Computed properties of Pd4In3 (R-3)

The starting structure is a calculated one from the Alexandria database (agm003290006).

r2SCAN: meta-GGA DFT, gave the structure
HSE06: hybrid DFT, relaxed for itself
PBEsol: plane-wave DFT, relaxed for itself

Computing times, on virtual CPUs of a shared Intel Xeon server
Method | k-points | One run
r2SCAN | 6×6×6 | 2.9 min on 2 CPUs
PBEsol | 6×6×6 | 4.7 min on 1 CPU
r2SCAN+D3(BJ)-ATM | 6×6×6 | 5.2 min on 1 CPU
HSE12s | 6×6×6 | 3.4 min on 16 CPUs
HSE06 | 6×6×6 | 1.8 min on 16 CPUs
One run is the wall time to compute the 14-atom cell from scratch, at fixed geometry with those k-points, plus any analysis of its bands, orbitals and charges, which differs between methods.

HSE06 tends to make a metal's bands too wide and its moments too large, so a GGA is often nearer to measurement. The density of states is a broadened average over interpolated bands, and can be 20% or more from the value at the Fermi level itself. The k-mesh alone can make changes of about 3% in the density of states, so its trend here is hardly resolved.

The crystal is trigonal (R-3). Its primitive cell in POSCAR format:
Pd4In3
1.0
3.5123 1.8713 -6.0835
-7.0246 1.8713 0
3.5123 1.8713 6.0835
Pd In
8 6
Direct
0 0 0
0.5 0.5 0.5
0.064 0.6064 0.7616
0.936 0.3936 0.2384
0.6064 0.7616 0.064
0.3936 0.2384 0.936
0.7616 0.064 0.6064
0.2384 0.936 0.3936
0.5235 0.1208 0.2549
0.4765 0.8792 0.7451
0.1208 0.2549 0.5235
0.8792 0.7451 0.4765
0.2549 0.5235 0.1208
0.7451 0.4765 0.8792

Property | r2SCAN | HSE06 | PBEsol
Formation energy (eV/atom) | −0.571 | −0.724 | −0.530
Volume per atom (Å³) | 17.14 | 17.18 | 16.80
Bulk modulus (GPa) | n/a | n/a | 136
Density of states within 0.4 eV of E_F (states/eV per atom) | 0.35 | 0.29 | 0.37
Highest phonon at Γ (cm⁻¹) | n/a | n/a | 192

It has no band gap in r2SCAN, and the states at the Fermi level are mainly In p and Pd d. It has none in HSE12s or HSE06 either.

At 0 K, PBEsol finds no imaginary vibration at the zone centre.